Relaxed structures: HfW3Mo2N6

Hydrostatic pressure was applied to HfW3Mo2N6. The atoms and the lattice relaxed at each pressure.

HfW3Mo2N6 (P-3m1), at 4 GPa, relaxed in PBEsol (GPAW):
{"group": "P-3m1", "cell": {"a": 2.844, "c": 17.171}, "sites": [["Hf", "1a", 0, 0, 0], ["Mo", "2c", 0, 0, 0.3359], ["N", "2d", "1/3", "2/3", 0.2537], ["N", "2d", "1/3", "2/3", 0.5814], ["N", "2d", "1/3", "2/3", 0.9099], ["W", "1b", 0, 0, 0.5], ["W", "2c", 0, 0, 0.1712]]}

HfW3Mo2N6 (P-3m1), at 8 GPa, relaxed in PBEsol (GPAW):
{"group": "P-3m1", "cell": {"a": 2.833, "c": 17.128}, "sites": [["Hf", "1a", 0, 0, 0], ["Mo", "2c", 0, 0, 0.3359], ["N", "2d", "1/3", "2/3", 0.2537], ["N", "2d", "1/3", "2/3", 0.5815], ["N", "2d", "1/3", "2/3", 0.91], ["W", "1b", 0, 0, 0.5], ["W", "2c", 0, 0, 0.1711]]}

HfW3Mo2N6 (P-3m1), at 16 GPa, relaxed in PBEsol (GPAW):
{"group": "P-3m1", "cell": {"a": 2.813, "c": 17.048}, "sites": [["Hf", "1a", 0, 0, 0], ["Mo", "2c", 0, 0, 0.3359], ["N", "2d", "1/3", "2/3", 0.2537], ["N", "2d", "1/3", "2/3", 0.5816], ["N", "2d", "1/3", "2/3", 0.9102], ["W", "1b", 0, 0, 0.5], ["W", "2c", 0, 0, 0.171]]}
